Crystal record: Li2H8AsPC2O6 (P21)

This crystal was built from LiH4PCO3 (P21/c) by replacing 50% of the P by As in an ordered pattern.

How was it computed?
The geometry is from HSE06+D3 (VASP, 520 eV cutoff) under symmetry constraints. Values from r2SCAN+D3(BJ) (our DFT code) and the machine-learned potential MACE-MPA-0+D3(BJ) follow a separate relaxation.

Computing times, on virtual CPUs of a shared AMD EPYC server
Method | k-points | One run
HSE06+D3 (VASP) | 2×4×2 | not given
r2SCAN+D3(BJ) (our DFT code) | 2×5×2 | 1.7 min on 1 CPU
r2SCAN+rVV10 (our DFT code) | 2×5×2 | 73 s on 1 CPU
SCAN+rVV10 (VASP) | 2×5×2 | not given
MACE-MPA-0+D3(BJ) | n/a | 1.8 s on 1 CPU
One run is the wall time to compute the 40-atom cell from scratch, at fixed geometry with those k-points, plus any analysis of its bands, orbitals and charges, which differs between methods. Semilocal runs correct the energies, forces and stresses of HSE06+D3 (VASP) for a coarse k-mesh, and a single run's time leaves them out.

The formation energy's elemental references include diamond-cubic C and orthorhombic P. HSE06+D3 (VASP): In tests on layered crystals, this functional mostly had a layer's own lattice within 1%, but put the layers 2 to 3% too far apart. The HSE06+D3 k-mesh is coarse, which can put its gap about 0.1 eV off.

Where are the atoms?
The crystal is monoclinic, P21 (No. 4), with a = 9.376 Å, b = 4.597 Å, c = 9.385 Å, β = 97.2°. Its sites are H 2a (0.717, 0.319, 0.276), 2a (0.207, 0.160, 0.272), 2a (0.039, 0.483, 0.897), 2a (0.461, 0.546, 0.080), 2a (0.017, 0.122, 0.830), 2a (0.483, 0.899, 0.160), 2a (0.176, 0.222, 0.943), 2a (0.320, 0.808, 0.045); Li 2a (0.108, 0.898, 0.496), 2a (0.385, 0.091, 0.508); C 2a (0.094, 0.296, 0.858), 2a (0.406, 0.728, 0.124); O 2a (0.701, 0.117, 0.239), 2a (0.191, 0.351, 0.220), 2a (0.243, 0.129, 0.645), 2a (0.249, 0.874, 0.364), 2a (0.070, 0.549, 0.594), 2a (0.442, 0.417, 0.404); P 2a (0.176, 0.398, 0.704); As 2a (0.325, 0.592, 0.287).

What does the calculation predict?
Property | HSE06+D3 | r2SCAN+D3(BJ) | MACE-MPA-0+D3(BJ)
Band gap (eV) | 6.82 | 5.65 | n/a
Formation energy (eV/atom) | n/a | −1.185 | −1.247
Volume per atom (Å³) | 10.03 | 10.01 | 10.56
Harmonic-mean electron mass (m_e) | n/a | 0.611 | n/a

In HSE06+D3 the gap is indirect.